Relaxed structures: MgZn4SSe4

In MgZn4SSe4, one Zn atom in 12 (site 2 of 4) was replaced by Li, B or Bi. All runs used one cell of 30 atoms, in which the atoms and the lattice relaxed.

MgZn4SSe4 (R3m), relaxed in PBEsol:
{"group": "R3m", "cell": {"a": 3.976, "c": 49.061}, "sites": [["Mg", "3a", 0, 0, 0.2007], ["S", "3a", 0, 0, 0.9511], ["Se", "3a", 0, 0, 0.1482], ["Se", "3a", 0, 0, 0.3486], ["Se", "3a", 0, 0, 0.5544], ["Se", "3a", 0, 0, 0.7483], ["Zn", "3a", 0, 0, 0.3983], ["Zn", "3a", 0, 0, 0.6041], ["Zn", "3a", 0, 0, 0.7979], ["Zn", "3a", 0, 0, 0.9984]]}

Li substituting for Zn (site 2 of 4) in MgZn4SSe4 (R3m), 1 in 12, relaxed in PBEsol:
30
Lattice="-0.0005 6.8975 -0.0009 -5.9742 3.4492 -0.0017 -1.9878 1.1477 16.3566" pbc="T T T"
Se -1.973 5.737 0.751
Se -5.974 5.769 0.752
Se -4.001 9.186 0.752
Zn -1.986 5.745 3.171
Zn -5.973 5.753 3.173
Zn -3.986 9.194 3.173
Se -3.981 4.599 3.995
Se -5.974 8.047 4.008
Se -1.991 8.046 3.995
Zn -3.978 4.6 6.437
Zn -5.977 8.049 6.448
Zn -1.991 8.042 6.437
Se -1.992 3.442 7.258
Se -5.969 3.453 7.257
Se -3.985 6.899 7.256
Mg -1.991 3.473 9.861
Mg -3.959 6.884 9.86
Mg -5.995 10.334 9.86
Se -5.973 5.749 10.851
Se -1.99 5.747 10.85
Se -3.983 9.196 10.851
Zn -3.98 2.297 13.336
Zn -5.971 5.747 13.335
Li -1.988 5.746 13.357
S -1.988 1.245 13.96
S -4.064 4.548 13.959
S -5.888 7.998 13.959
Zn -1.986 1.175 16.226
Zn -4.002 4.582 16.225
Zn -5.946 8.031 16.224

B substituting for Zn (site 2 of 4) in MgZn4SSe4 (R3m), 1 in 12, spin-polarized, relaxed in PBEsol:
30
Lattice="0 6.874 -0.0006 -5.953 3.437 -0.0012 -1.9819 1.1442 16.1265" pbc="T T T"
Se -3.914 2.323 0.673
Se -5.953 5.665 0.672
Se -2.038 5.76 0.682
Zn -3.955 2.299 3.109
Zn -5.952 5.712 3.108
Zn -1.997 5.736 3.122
Se -5.949 8.017 3.907
Se -1.984 1.15 3.953
Se -3.972 4.58 3.953
Zn -5.944 8.014 6.345
Zn -1.984 1.156 6.383
Zn -3.977 4.578 6.382
Se -1.978 3.458 7.215
Se -3.959 6.868 7.215
Se -5.968 10.295 7.213
Mg -1.979 3.47 9.784
Mg -3.939 6.857 9.784
Mg -5.979 10.29 9.783
Se -3.964 2.291 10.71
Se -5.95 5.724 10.71
Se -1.983 5.727 10.982
B -1.982 5.727 13.118
Zn -3.969 2.293 13.154
Zn -5.955 5.728 13.154
S -3.638 4.772 13.647
S -1.983 7.639 13.647
S -6.279 8.208 13.646
Zn -3.889 4.627 15.972
Zn -1.983 7.928 15.972
Zn -6.025 8.061 15.972

Bi substituting for Zn (site 2 of 4) in MgZn4SSe4 (R3m), 1 in 12, spin-polarized, relaxed in PBEsol:
30
Lattice="0.0002 6.986 0.0003 -6.0498 3.4929 0.0007 -2.0179 1.165 16.4403" pbc="T T T"
Se -1.984 5.803 0.78
Se -6.05 5.861 0.785
Se -4.068 9.296 0.785
Zn -6.05 5.834 3.235
Zn -2.007 5.816 3.229
Zn -4.044 9.309 3.235
Se -4.032 4.659 3.998
Se -2.017 8.149 3.998
Se -6.052 8.152 4.031
Zn -4.028 4.661 6.445
Zn -2.017 8.144 6.445
Zn -6.055 8.153 6.471
Se -6.043 3.502 7.246
Se -2.02 3.482 7.245
Se -4.037 6.988 7.246
Mg -2.017 3.521 9.827
Mg -4.004 6.969 9.829
Mg -6.075 10.465 9.828
Se -6.049 5.822 10.795
Se -2.013 5.82 10.797
Se -4.033 9.313 10.795
Zn -4.035 2.329 13.205
Zn -6.052 5.823 13.206
Bi -2.02 5.823 13.898
S -2.018 1.564 14.101
S -4.38 4.459 14.101
S -5.709 7.953 14.1
Zn -2.018 1.219 16.43
Zn -4.081 4.631 16.43
Zn -6.007 8.126 16.43
